Relaxed structures: Rb2TeBr3Cl3

In Rb2TeBr3Cl3, every Rb atom was replaced by Na, K or Cs. Each began in the structure of Rb2TeBr3Cl3, and the atoms and the lattice relaxed within its symmetry.

Rb2TeBr3Cl3 (Cm), relaxed in BLYP (VASP):
{"group": "Cm", "cell": {"a": 11.145, "b": 11.355, "c": 7.895, "beta": 134.59}, "sites": [["Br", "2a", 0.2062, 0.5, 0.5024], ["Br", "2a", 0.2855, 0, 0.477], ["Br", "2a", 0.3002, 0.5, 0.0879], ["Cl", "2a", 0.1821, 0, 0.8996], ["Cl", "4b", 0.4929, 0.2701, 0.9828], ["Rb", "4b", 0.0223, 0.2443, 0.5389], ["Te", "2a", 0.4956, 0.5, 0.9898]]}

Rb2TeBr3Cl3 (Cm), relaxed in HSE06 (our DFT code):
{"group": "Cm", "cell": {"a": 10.706, "b": 10.889, "c": 7.61, "beta": 134.7}, "sites": [["Br", "2a", 0.2122, 0, 0.49], ["Br", "2a", 0.2779, 0, 0.0589], ["Br", "2a", 0.28, 0.5, 0.4981], ["Cl", "2a", 0.228, 0.5, 0.9303], ["Cl", "4b", 0.4936, 0.2666, 0.9917], ["Rb", "4b", 0.0095, 0.2563, 0.5227], ["Te", "2a", 0.4956, 0.5, 0.994]]}

Rb2TeBr3Cl3 (Cm), relaxed in HSE12 (our DFT code):
{"group": "Cm", "cell": {"a": 10.682, "b": 10.862, "c": 7.593, "beta": 134.7}, "sites": [["Br", "2a", 0.2124, 0, 0.4901], ["Br", "2a", 0.2777, 0, 0.0584], ["Br", "2a", 0.2798, 0.5, 0.4982], ["Cl", "2a", 0.2284, 0.5, 0.9308], ["Cl", "4b", 0.4935, 0.2666, 0.9918], ["Rb", "4b", 0.0095, 0.2563, 0.5225], ["Te", "2a", 0.4956, 0.5, 0.994]]}

Na2TeBr3Cl3 (Cm), unstable to distortion according to a learned potential, relaxed in PBEsol (our DFT code):
{"group": "Cm", "cell": {"a": 10.361, "b": 9.201, "c": 7.152, "beta": 127.18}, "sites": [["Br", "2a", 0.1532, 0, 0.8129], ["Br", "2a", 0.216, 0.5, 0.5761], ["Br", "2a", 0.2985, 0, 0.4513], ["Cl", "2a", 0.3449, 0.5, 0.1857], ["Cl", "4b", 0.0079, 0.2733, 0.045], ["Na", "4b", 0.4843, 0.2478, 0.4351], ["Te", "2a", 0.0029, 0, 0.0139]]}

Na2TeBr3Cl3 (Cm), unstable to distortion according to a learned potential, relaxed in r2SCAN+rVV10 (our DFT code):
{"group": "Cm", "cell": {"a": 10.465, "b": 8.741, "c": 7.131, "beta": 125.55}, "sites": [["Br", "2a", 0.1481, 0, 0.8035], ["Br", "2a", 0.2251, 0.5, 0.5865], ["Br", "2a", 0.2921, 0, 0.4421], ["Cl", "2a", 0.3433, 0.5, 0.1849], ["Cl", "4b", 0.005, 0.2878, 0.0421], ["Na", "4b", 0.4899, 0.2454, 0.4432], ["Te", "2a", 0.0015, 0, 0.0125]]}

Na2TeBr3Cl3 (Cm), unstable to distortion according to a learned potential, relaxed in HSE06 (our DFT code):
{"group": "Cm", "cell": {"a": 10.607, "b": 9.236, "c": 7.387, "beta": 126.28}, "sites": [["Br", "2a", 0.1399, 0, 0.8072], ["Br", "2a", 0.2185, 0.5, 0.6036], ["Br", "2a", 0.2903, 0, 0.4233], ["Cl", "2a", 0.3591, 0.5, 0.2005], ["Cl", "4b", 0.0067, 0.2717, 0.0473], ["Na", "4b", 0.4883, 0.2451, 0.4279], ["Te", "2a", 0.0022, 0, 0.0151]]}

Na2TeBr3Cl3 (Cm), unstable to distortion according to a learned potential, relaxed in HSE12 (our DFT code):
{"group": "Cm", "cell": {"a": 10.583, "b": 9.225, "c": 7.37, "beta": 126.26}, "sites": [["Br", "2a", 0.14, 0, 0.8071], ["Br", "2a", 0.2183, 0.5, 0.6033], ["Br", "2a", 0.2897, 0, 0.4228], ["Cl", "2a", 0.3592, 0.5, 0.2005], ["Cl", "4b", 0.0066, 0.2714, 0.047], ["Na", "4b", 0.4886, 0.2453, 0.4286], ["Te", "2a", 0.0022, 0, 0.0149]]}

K2TeBr3Cl3 (Cm), relaxed in PBEsol (our DFT code) (doubtful: two programs disagree under PBEsol):
{"group": "Cm", "cell": {"a": 10.219, "b": 10.636, "c": 7.266, "beta": 134.67}, "sites": [["Br", "2a", 0.1987, 0, 0.5032], ["Br", "2a", 0.2923, 0.5, 0.4781], ["Br", "2a", 0.3071, 0, 0.1012], ["Cl", "2a", 0.1982, 0.5, 0.8889], ["Cl", "4b", 0.4907, 0.2606, 0.9847], ["K", "4b", 0.014, 0.2565, 0.5342], ["Te", "2a", 0.4945, 0.5, 0.9909]]}

K2TeBr3Cl3 (Cm), relaxed in r2SCAN+rVV10 (our DFT code):
{"group": "Cm", "cell": {"a": 10.15, "b": 10.559, "c": 7.227, "beta": 134.47}, "sites": [["Br", "2a", 0.2032, 0, 0.5075], ["Br", "2a", 0.2902, 0.5, 0.4769], ["Br", "2a", 0.3065, 0, 0.0973], ["Cl", "2a", 0.1977, 0.5, 0.8943], ["Cl", "4b", 0.4933, 0.2583, 0.9897], ["K", "4b", 0.0105, 0.2572, 0.526], ["Te", "2a", 0.4948, 0.5, 0.9926]]}

K2TeBr3Cl3 (Cm), relaxed in HSE06 (our DFT code):
{"group": "Cm", "cell": {"a": 10.569, "b": 10.774, "c": 7.494, "beta": 134.55}, "sites": [["Br", "2a", 0.1938, 0.5, 0.4937], ["Br", "2a", 0.2954, 0, 0.4831], ["Br", "2a", 0.3032, 0.5, 0.1019], ["Cl", "2a", 0.1796, 0, 0.8847], ["Cl", "4b", 0.4904, 0.2643, 0.9784], ["K", "4b", 0.0263, 0.2449, 0.5458], ["Te", "2a", 0.4947, 0.5, 0.9882]]}

K2TeBr3Cl3 (Cm), relaxed in HSE12 (our DFT code):
{"group": "Cm", "cell": {"a": 10.543, "b": 10.756, "c": 7.477, "beta": 134.55}, "sites": [["Br", "2a", 0.194, 0.5, 0.4939], ["Br", "2a", 0.2957, 0, 0.4835], ["Br", "2a", 0.303, 0.5, 0.1018], ["Cl", "2a", 0.1796, 0, 0.8848], ["Cl", "4b", 0.4907, 0.2645, 0.9787], ["K", "4b", 0.0258, 0.2448, 0.5451], ["Te", "2a", 0.4948, 0.5, 0.9884]]}

K2TeBr3Cl3 (Cm), relaxed in PBEsol+D3(BJ) (SIESTA):
{"group": "Cm", "cell": {"a": 9.741, "b": 10.418, "c": 6.918, "beta": 134.52}, "sites": [["Br", "2a", 0.2087, 0, 0.5281], ["Br", "2a", 0.2871, 0.5, 0.4562], ["Br", "2a", 0.3216, 0, 0.1101], ["Cl", "2a", 0.1811, 0.5, 0.8824], ["Cl", "4b", 0.4949, 0.2541, 0.9927], ["K", "4b", 0.0087, 0.2563, 0.5225], ["Te", "2a", 0.4942, 0.5, 0.9928]]}

Cs2TeBr3Cl3 (started in Cm), relaxed in PBEsol (our DFT code) (doubtful: it relaxed to a cell whose proportions differ from the given one's by over 8%):
{"group": "Fmm2", "cell": {"a": 10.6, "b": 10.728, "c": 10.711}, "sites": [["Br", "4a", 0, 0, 0.2508], ["Br", "8d", 0.2448, 0, 0.4989], ["Cl", "4a", 0, 0, 0.7604], ["Cl", "8c", 0, 0.2375, 0.9977], ["Cs", "8b", 0.25, 0.25, 0.2486], ["Te", "4a", 0, 0, 0.9984]]}

Cs2TeBr3Cl3 (started in Cm), relaxed in BLYP (VASP):
{"group": "Fmm2", "cell": {"a": 11.384, "b": 11.49, "c": 11.475}, "sites": [["Br", "4a", 0, 0, 0.2412], ["Br", "8d", 0.2451, 0, 0.9983], ["Cl", "4a", 0, 0, 0.7704], ["Cl", "8c", 0, 0.2273, 0.9973], ["Cs", "8b", 0.25, 0.25, 0.2493], ["Te", "4a", 0, 0, 0.9983]]}

Cs2TeBr3Cl3 (Cm), relaxed in r2SCAN+rVV10 (our DFT code):
{"group": "Cm", "cell": {"a": 10.568, "b": 10.666, "c": 7.511, "beta": 134.69}, "sites": [["Br", "2a", 0.2439, 0.5, 0.0012], ["Br", "2a", 0.2487, 0.5, 0.4971], ["Br", "2a", 0.2573, 0, 0.0011], ["Cl", "2a", 0.2418, 0, 0.4836], ["Cl", "4b", 0.0021, 0.2397, 0.0041], ["Cs", "4b", 0.0011, 0.2498, 0.5025], ["Te", "2a", 0.0019, 0, 0.0037]]}

Cs2TeBr3Cl3 (started in Cm), relaxed in HSE06 (our DFT code):
{"group": "Fmm2", "cell": {"a": 10.946, "b": 11.059, "c": 11.043}, "sites": [["Br", "4a", 0, 0, 0.2439], ["Br", "8d", 0.2473, 0, 0.9985], ["Cl", "4a", 0, 0, 0.7685], ["Cl", "8c", 0, 0.23, 0.9974], ["Cs", "8b", 0.25, 0.25, 0.2487], ["Te", "4a", 0, 0, 0.9985]]}

Cs2TeBr3Cl3 (Cm), relaxed in HSE12 (our DFT code):
{"group": "Cm", "cell": {"a": 10.92, "b": 11.031, "c": 7.755, "beta": 134.75}, "sites": [["Br", "2a", 0.2488, 0, 0.0031], ["Br", "2a", 0.2544, 0.5, 0.0033], ["Br", "2a", 0.2558, 0.5, 0.5117], ["Cl", "2a", 0.2314, 0, 0.4628], ["Cl", "4b", 0.0027, 0.2301, 0.0055], ["Cs", "4b", 0.0013, 0.25, 0.5026], ["Te", "2a", 0.0015, 0, 0.003]]}

Cs2TeBr3Cl3 (Cm), relaxed in PBEsol+D3(BJ) (SIESTA):
{"group": "Cm", "cell": {"a": 10.177, "b": 10.263, "c": 7.235, "beta": 134.68}, "sites": [["Br", "2a", 0.2341, 0.5, 0.999], ["Br", "2a", 0.2415, 0.5, 0.4829], ["Br", "2a", 0.2649, 0, 0.9989], ["Cl", "2a", 0.2524, 0, 0.5049], ["Cl", "4b", 0.0014, 0.2492, 0.0028], ["Cs", "4b", 0.0007, 0.2501, 0.5015], ["Te", "2a", 0.0028, 0, 0.0056]]}

K2TeBr3Cl3 (Cm), held on the lattice of Rb2TeBr3Cl3, relaxed in r2SCAN (our DFT code) (doubtful: two programs disagree under PBEsol):
{"group": "Cm", "cell": {"a": 10.597, "b": 10.592, "c": 7.518, "beta": 134.74}, "sites": [["Br", "2a", 0.1936, 0, 0.4889], ["Br", "2a", 0.2942, 0.5, 0.4886], ["Br", "2a", 0.2966, 0, 0.0948], ["Cl", "2a", 0.2075, 0.5, 0.8936], ["Cl", "4b", 0.488, 0.259, 0.9791], ["K", "4b", 0.0193, 0.2553, 0.5435], ["Te", "2a", 0.4934, 0.5, 0.9887]]}

K2TeBr3Cl3 (Cm), held on the lattice of Rb2TeBr3Cl3, relaxed in PBEsol (our DFT code) (doubtful: two programs disagree under PBEsol):
{"group": "Cm", "cell": {"a": 10.421, "b": 10.589, "c": 7.4, "beta": 134.66}, "sites": [["Br", "2a", 0.1937, 0, 0.4931], ["Br", "2a", 0.2943, 0.5, 0.4845], ["Br", "2a", 0.3016, 0, 0.099], ["Cl", "2a", 0.2033, 0.5, 0.8899], ["Cl", "4b", 0.4875, 0.2597, 0.9783], ["K", "4b", 0.0193, 0.2557, 0.5441], ["Te", "2a", 0.4936, 0.5, 0.9887]]}

K2TeBr3Cl3 (Cm), held on the lattice of Rb2TeBr3Cl3, relaxed in r2SCAN+rVV10 (our DFT code):
{"group": "Cm", "cell": {"a": 10.485, "b": 10.322, "c": 7.427, "beta": 134.9}, "sites": [["Br", "2a", 0.1961, 0.5, 0.4828], ["Br", "2a", 0.2918, 0.5, 0.0877], ["Br", "2a", 0.2954, 0, 0.4987], ["Cl", "2a", 0.1949, 0, 0.9041], ["Cl", "4b", 0.4931, 0.2535, 0.9845], ["K", "4b", 0.0195, 0.2444, 0.5333], ["Te", "2a", 0.4967, 0.5, 0.9911]]}

K2TeBr3Cl3 (Cm), held on the lattice of Rb2TeBr3Cl3, relaxed in HSE06 (our DFT code):
{"group": "Cm", "cell": {"a": 10.701, "b": 10.879, "c": 7.608, "beta": 134.69}, "sites": [["Br", "2a", 0.1806, 0, 0.4737], ["Br", "2a", 0.2941, 0, 0.1002], ["Br", "2a", 0.3033, 0.5, 0.4967], ["Cl", "2a", 0.205, 0.5, 0.8788], ["Cl", "4b", 0.484, 0.2664, 0.9716], ["K", "4b", 0.0288, 0.2526, 0.5616], ["Te", "2a", 0.4914, 0.5, 0.9843]]}

K2TeBr3Cl3 (Cm), held on the lattice of Rb2TeBr3Cl3, relaxed in HSE12 (our DFT code):
{"group": "Cm", "cell": {"a": 10.678, "b": 10.841, "c": 7.59, "beta": 134.69}, "sites": [["Br", "2a", 0.181, 0, 0.4743], ["Br", "2a", 0.2941, 0, 0.1], ["Br", "2a", 0.3032, 0.5, 0.4972], ["Cl", "2a", 0.2055, 0.5, 0.8794], ["Cl", "4b", 0.4842, 0.2662, 0.9721], ["K", "4b", 0.0281, 0.2529, 0.56], ["Te", "2a", 0.4916, 0.5, 0.9847]]}

K2TeBr3Cl3 (Cm), held on the lattice of Rb2TeBr3Cl3, relaxed in PBEsol+D3(BJ) (SIESTA):
{"group": "Cm", "cell": {"a": 10.134, "b": 10.022, "c": 7.175, "beta": 134.85}, "sites": [["Br", "2a", 0.1952, 0.5, 0.9096], ["Br", "2a", 0.2204, 0, 0.534], ["Br", "2a", 0.2882, 0.5, 0.4846], ["Cl", "2a", 0.2995, 0, 0.0937], ["Cl", "4b", 0.0078, 0.2541, 0.016], ["K", "4b", 0.4876, 0.2447, 0.4688], ["Te", "2a", 0.0059, 0, 0.0086]]}
